Relaxed structures: CeCoGe3

A uniaxial stress strained CeCoGe3 along [100]. Positive strain is tensile. The atoms and the rest of the lattice relaxed, so that the only stress is the imposed one.

CeCoGe3 (I4mm), relaxed in LDA (VASP):
{"group": "I4mm", "cell": {"a": 4.231, "c": 9.573}, "sites": [["Ce", "2a", 0, 0, 0.9988], ["Co", "2a", 0, 0, 0.6716], ["Ge", "2a", 0, 0, 0.4382], ["Ge", "4b", 0, 0.5, 0.2608]]}

CeCoGe3 (I4mm), relaxed in HSE06 (our DFT code):
{"group": "I4mm", "cell": {"a": 4.259, "c": 9.603}, "sites": [["Ce", "2a", 0, 0, 0.9962], ["Co", "2a", 0, 0, 0.6727], ["Ge", "2a", 0, 0, 0.4379], ["Ge", "4b", 0, 0.5, 0.2616]]}

CeCoGe3 (I4mm), -0.5% uniaxial strain along [100], relaxed in r2SCAN (our DFT code):
{"group": "Imm2", "cell": {"a": 4.266, "b": 4.292, "c": 9.706}, "sites": [["Ce", "2a", 0, 0, 0.9981], ["Co", "2a", 0, 0, 0.6712], ["Ge", "2a", 0, 0, 0.4374], ["Ge", "2b", 0, 0.5, 0.262], ["Ge", "2b", 0, 0.5, 0.7614]]}

CeCoGe3 (I4mm), -0.5% uniaxial strain along [100], relaxed in PBEsol (our DFT code):
{"group": "Imm2", "cell": {"a": 4.232, "b": 4.258, "c": 9.648}, "sites": [["Ce", "2a", 0, 0, 0.9995], ["Co", "2a", 0, 0, 0.6705], ["Ge", "2a", 0, 0, 0.437], ["Ge", "2b", 0, 0.5, 0.262], ["Ge", "2b", 0, 0.5, 0.7612]]}

CeCoGe3 (I4mm), -0.5% uniaxial strain along [100], relaxed in r2SCAN+SOC (our DFT code):
{"group": "Imm2", "cell": {"a": 4.266, "b": 4.293, "c": 9.715}, "sites": [["Ce", "2a", 0, 0, 0.9982], ["Co", "2a", 0, 0, 0.6711], ["Ge", "2a", 0, 0, 0.4375], ["Ge", "2b", 0, 0.5, 0.262], ["Ge", "2b", 0, 0.5, 0.7614]]}

CeCoGe3 (I4mm), -0.5% uniaxial strain along [100], relaxed in HSE06 (our DFT code):
{"group": "Imm2", "cell": {"a": 4.238, "b": 4.27, "c": 9.612}, "sites": [["Ce", "2a", 0, 0, 0.9963], ["Co", "2a", 0, 0, 0.6726], ["Ge", "2a", 0, 0, 0.4381], ["Ge", "2b", 0, 0.5, 0.2625], ["Ge", "2b", 0, 0.5, 0.7607]]}

CeCoGe3 (I4mm), +0.5% uniaxial strain along [100], relaxed in r2SCAN (our DFT code):
{"group": "Imm2", "cell": {"a": 4.282, "b": 4.309, "c": 9.678}, "sites": [["Ce", "2a", 0, 0, 0.0019], ["Co", "2a", 0, 0, 0.3283], ["Ge", "2a", 0, 0, 0.5628], ["Ge", "2b", 0, 0.5, 0.2387], ["Ge", "2b", 0, 0.5, 0.7381]]}

CeCoGe3 (I4mm), +0.5% uniaxial strain along [100], relaxed in PBEsol (our DFT code):
{"group": "Imm2", "cell": {"a": 4.249, "b": 4.275, "c": 9.617}, "sites": [["Ce", "2a", 0, 0, 0.0005], ["Co", "2a", 0, 0, 0.329], ["Ge", "2a", 0, 0, 0.5633], ["Ge", "2b", 0, 0.5, 0.2389], ["Ge", "2b", 0, 0.5, 0.7382]]}

CeCoGe3 (I4mm), +0.5% uniaxial strain along [100], relaxed in r2SCAN+SOC (our DFT code):
{"group": "Imm2", "cell": {"a": 4.282, "b": 4.309, "c": 9.687}, "sites": [["Ce", "2a", 0, 0, 0.0019], ["Co", "2a", 0, 0, 0.3285], ["Ge", "2a", 0, 0, 0.5628], ["Ge", "2b", 0, 0.5, 0.2387], ["Ge", "2b", 0, 0.5, 0.7381]]}

CeCoGe3 (I4mm), +0.5% uniaxial strain along [100], relaxed in HSE06 (our DFT code):
{"group": "Imm2", "cell": {"a": 4.246, "b": 4.28, "c": 9.597}, "sites": [["Ce", "2a", 0, 0, 0.0038], ["Co", "2a", 0, 0, 0.3271], ["Ge", "2a", 0, 0, 0.5621], ["Ge", "2b", 0, 0.5, 0.2393], ["Ge", "2b", 0, 0.5, 0.7376]]}

CeCoGe3 (I4mm), +1% uniaxial strain along [100], relaxed in r2SCAN (our DFT code):
{"group": "Imm2", "cell": {"a": 4.277, "b": 4.33, "c": 9.665}, "sites": [["Ce", "2a", 0, 0, 0.0019], ["Co", "2a", 0, 0, 0.3281], ["Ge", "2a", 0, 0, 0.563], ["Ge", "2b", 0, 0.5, 0.239], ["Ge", "2b", 0, 0.5, 0.7379]]}

CeCoGe3 (I4mm), +1% uniaxial strain along [100], relaxed in PBEsol (our DFT code):
{"group": "Imm2", "cell": {"a": 4.245, "b": 4.296, "c": 9.602}, "sites": [["Ce", "2a", 0, 0, 0.0005], ["Co", "2a", 0, 0, 0.3288], ["Ge", "2a", 0, 0, 0.5634], ["Ge", "2b", 0, 0.5, 0.2393], ["Ge", "2b", 0, 0.5, 0.7379]]}

CeCoGe3 (I4mm), +1% uniaxial strain along [100], relaxed in LDA (VASP):
{"group": "Imm2", "cell": {"a": 4.221, "b": 4.273, "c": 9.541}, "sites": [["Ce", "2a", 0, 0, 0.0012], ["Co", "2a", 0, 0, 0.3279], ["Ge", "2a", 0, 0, 0.5621], ["Ge", "2b", 0, 0.5, 0.2401], ["Ge", "2b", 0, 0.5, 0.7385]]}

CeCoGe3 (I4mm), +1% uniaxial strain along [100], relaxed in r2SCAN+SOC (our DFT code):
{"group": "Imm2", "cell": {"a": 4.277, "b": 4.331, "c": 9.674}, "sites": [["Ce", "2a", 0, 0, 0.0019], ["Co", "2a", 0, 0, 0.3283], ["Ge", "2a", 0, 0, 0.5629], ["Ge", "2b", 0, 0.5, 0.239], ["Ge", "2b", 0, 0.5, 0.7378]]}

CeCoGe3 (I4mm), +1% uniaxial strain along [100], relaxed in HSE06 (our DFT code):
{"group": "Imm2", "cell": {"a": 4.236, "b": 4.302, "c": 9.591}, "sites": [["Ce", "2a", 0, 0, 0.0039], ["Co", "2a", 0, 0, 0.3269], ["Ge", "2a", 0, 0, 0.5621], ["Ge", "2b", 0, 0.5, 0.2401], ["Ge", "2b", 0, 0.5, 0.737]]}

CeCoGe3 (I4mm), +1% uniaxial strain along [100], other dimensions held, relaxed in r2SCAN (our DFT code):
{"group": "Imm2", "cell": {"a": 4.287, "b": 4.33, "c": 9.693}, "sites": [["Ce", "2a", 0, 0, 0.0023], ["Co", "2a", 0, 0, 0.328], ["Ge", "2a", 0, 0, 0.5626], ["Ge", "2b", 0, 0.5, 0.2389], ["Ge", "2b", 0, 0.5, 0.738]]}

CeCoGe3 (I4mm), +1% uniaxial strain along [100], other dimensions held, relaxed in PBEsol (our DFT code):
{"group": "Imm2", "cell": {"a": 4.254, "b": 4.296, "c": 9.633}, "sites": [["Ce", "2a", 0, 0, 0.0009], ["Co", "2a", 0, 0, 0.3287], ["Ge", "2a", 0, 0, 0.5631], ["Ge", "2b", 0, 0.5, 0.2392], ["Ge", "2b", 0, 0.5, 0.738]]}

CeCoGe3 (I4mm), +1% uniaxial strain along [100], other dimensions held, relaxed in r2SCAN+SOC (our DFT code):
{"group": "Imm2", "cell": {"a": 4.288, "b": 4.331, "c": 9.701}, "sites": [["Ce", "2a", 0, 0, 0.0022], ["Co", "2a", 0, 0, 0.3281], ["Ge", "2a", 0, 0, 0.5626], ["Ge", "2b", 0, 0.5, 0.2389], ["Ge", "2b", 0, 0.5, 0.738]]}

CeCoGe3 (I4mm), +1% uniaxial strain along [100], other dimensions held, relaxed in HSE06 (our DFT code):
{"group": "Imm2", "cell": {"a": 4.259, "b": 4.302, "c": 9.599}, "sites": [["Ce", "2a", 0, 0, 0.0043], ["Co", "2a", 0, 0, 0.3266], ["Ge", "2a", 0, 0, 0.562], ["Ge", "2b", 0, 0.5, 0.2396], ["Ge", "2b", 0, 0.5, 0.7375]]}
